Relaxed structures: SnGeSe4

In SnGeSe4, one Sn atom in 5 was replaced by Fe, Ga or In. All runs used one cell of 30 atoms, in which the atoms and the lattice relaxed.

SnGeSe4 (I-4), relaxed in PBE (VASP):
{"group": "I-4", "cell": {"a": 6.189, "c": 10.027}, "sites": [["Ge", "2d", 0, 0.5, 0.75], ["Se", "8g", 0.2294, 0.2587, 0.6284], ["Sn", "2a", 0, 0, 0]]}

Fe substituting for Sn in SnGeSe4 (I-4), 1 in 5, spin-polarized, relaxed in PBE (VASP):
{"group": "I-4", "cell": {"a": 13.8, "c": 9.8}, "sites": [["Fe", "2a", 0, 0, 0], ["Ge", "2d", 0, 0.5, 0.75], ["Ge", "8g", 0.1017, 0.8046, 0.2369], ["Se", "8g", 0.034, 0.1509, 0.096], ["Se", "8g", 0.0459, 0.6421, 0.8745], ["Se", "8g", 0.0528, 0.1414, 0.6354], ["Se", "8g", 0.055, 0.6622, 0.361], ["Se", "8g", 0.2425, 0.2491, 0.874], ["Sn", "8g", 0.0987, 0.295, 0.4993]]}

Ga substituting for Sn in SnGeSe4 (I-4), 1 in 5, spin-polarized, relaxed in PBE (VASP):
{"group": "I-4", "cell": {"a": 13.577, "c": 10.086}, "sites": [["Ga", "2a", 0, 0, 0], ["Ge", "2d", 0, 0.5, 0.75], ["Ge", "8g", 0.0969, 0.1959, 0.245], ["Se", "8g", 0.042, 0.3548, 0.8729], ["Se", "8g", 0.0449, 0.8504, 0.122], ["Se", "8g", 0.052, 0.8571, 0.6312], ["Se", "8g", 0.0586, 0.3416, 0.3695], ["Se", "8g", 0.2394, 0.7558, 0.8739], ["Sn", "8g", 0.1, 0.7013, 0.499]]}

In substituting for Sn in SnGeSe4 (I-4), 1 in 5, spin-polarized, relaxed in PBE (VASP):
{"group": "I-4", "cell": {"a": 13.622, "c": 10.166}, "sites": [["Ge", "2d", 0, 0.5, 0.75], ["Ge", "8g", 0.0966, 0.2017, 0.2505], ["In", "2a", 0, 0, 0], ["Se", "8g", 0.0421, 0.3548, 0.8707], ["Se", "8g", 0.0465, 0.8391, 0.1299], ["Se", "8g", 0.0559, 0.8575, 0.6317], ["Se", "8g", 0.061, 0.3447, 0.3797], ["Se", "8g", 0.2421, 0.2425, 0.128], ["Sn", "8g", 0.0993, 0.7002, 0.5014]]}
